Relaxed structures: Li4Mg3Cd

In Li4Mg3Cd, one Mg atom in 12 (8-fold site) was replaced by Cu, Zn or In. All runs used one cell of 32 atoms, in which the atoms and the lattice relaxed.

Li4Mg3Cd (R-3m), relaxed in r2SCAN (VASP):
{"group": "R-3m", "cell": {"a": 4.759, "c": 23.342}, "sites": [["Cd", "3b", 0, 0, 0.5], ["Li", "6c", 0, 0, 0.1269], ["Li", "6c", 0, 0, 0.378], ["Mg", "3a", 0, 0, 0], ["Mg", "6c", 0, 0, 0.2494]]}

Cu substituting for Mg (8-fold site) in Li4Mg3Cd (R-3m), 1 in 12, relaxed in r2SCAN (VASP):
{"group": "R-3m", "cell": {"a": 9.436, "c": 23.093}, "sites": [["Cd", "3b", 0, 0, 0.5], ["Cd", "9d", 0, 0.5, 0.5], ["Cu", "3a", 0, 0, 0], ["Li", "6c", 0, 0, 0.1205], ["Li", "6c", 0, 0, 0.3778], ["Li", "18h", 0.0001, 0.5, 0.873], ["Li", "18h", 0.0175, 0.5087, 0.6252], ["Mg", "6c", 0, 0, 0.2488], ["Mg", "9e", 0, 0.5, 0], ["Mg", "18h", 0.0001, 0.5001, 0.2491]]}

Cu substituting for Mg (8-fold site) in Li4Mg3Cd (R-3m), 1 in 12, relaxed in LDA (VASP):
{"group": "R-3m", "cell": {"a": 9.237, "c": 22.62}, "sites": [["Cd", "3b", 0, 0, 0.5], ["Cd", "9d", 0, 0.5, 0.5], ["Cu", "3a", 0, 0, 0], ["Li", "6c", 0, 0, 0.1211], ["Li", "6c", 0, 0, 0.3777], ["Li", "18h", 0.0004, 0.5002, 0.1273], ["Li", "18h", 0.0185, 0.5093, 0.6252], ["Mg", "6c", 0, 0, 0.2478], ["Mg", "9e", 0, 0.5, 0], ["Mg", "18h", 0.0011, 0.5006, 0.7515]]}

Zn substituting for Mg (8-fold site) in Li4Mg3Cd (R-3m), 1 in 12, relaxed in r2SCAN (VASP):
{"group": "R-3m", "cell": {"a": 9.449, "c": 23.16}, "sites": [["Cd", "3b", 0, 0, 0.5], ["Cd", "9d", 0, 0.5, 0.5], ["Li", "6c", 0, 0, 0.1234], ["Li", "6c", 0, 0, 0.3781], ["Li", "18h", 0.0001, 0.5, 0.1269], ["Li", "18h", 0.0141, 0.507, 0.6248], ["Mg", "6c", 0, 0, 0.2495], ["Mg", "9e", 0, 0.5, 0], ["Mg", "18h", 0.0009, 0.5004, 0.7509], ["Zn", "3a", 0, 0, 0]]}

Zn substituting for Mg (8-fold site) in Li4Mg3Cd (R-3m), 1 in 12, relaxed in LDA (VASP):
{"group": "R-3m", "cell": {"a": 9.252, "c": 22.681}, "sites": [["Cd", "3b", 0, 0, 0.5], ["Cd", "9d", 0, 0.5, 0.5], ["Li", "6c", 0, 0, 0.1225], ["Li", "6c", 0, 0, 0.3778], ["Li", "18h", 0.0007, 0.5004, 0.1273], ["Li", "18h", 0.0141, 0.5071, 0.6245], ["Mg", "6c", 0, 0, 0.2478], ["Mg", "9e", 0, 0.5, 0], ["Mg", "18h", 0.0014, 0.5007, 0.7514], ["Zn", "3a", 0, 0, 0]]}

In substituting for Mg (8-fold site) in Li4Mg3Cd (R-3m), 1 in 12, relaxed in r2SCAN (VASP):
{"group": "R-3m", "cell": {"a": 9.486, "c": 23.238}, "sites": [["Cd", "3b", 0, 0, 0.5], ["Cd", "9d", 0, 0.5, 0.5], ["In", "3a", 0, 0, 0], ["Li", "6c", 0, 0, 0.1248], ["Li", "6c", 0, 0, 0.377], ["Li", "18h", 0.0004, 0.5002, 0.1266], ["Li", "18h", 0.0056, 0.5028, 0.6228], ["Mg", "6c", 0, 0, 0.2488], ["Mg", "9e", 0, 0.5, 0], ["Mg", "18h", 0.0024, 0.5012, 0.7502]]}

In substituting for Mg (8-fold site) in Li4Mg3Cd (R-3m), 1 in 12, relaxed in LDA (VASP):
{"group": "R-3m", "cell": {"a": 9.288, "c": 22.781}, "sites": [["Cd", "3b", 0, 0, 0.5], ["Cd", "9d", 0, 0.5, 0.5], ["In", "3a", 0, 0, 0], ["Li", "6c", 0, 0, 0.1246], ["Li", "6c", 0, 0, 0.3779], ["Li", "18h", 0.0012, 0.5006, 0.1274], ["Li", "18h", 0.0062, 0.5031, 0.6234], ["Mg", "6c", 0, 0, 0.2478], ["Mg", "9e", 0, 0.5, 0], ["Mg", "18h", 0.0032, 0.5016, 0.7509]]}
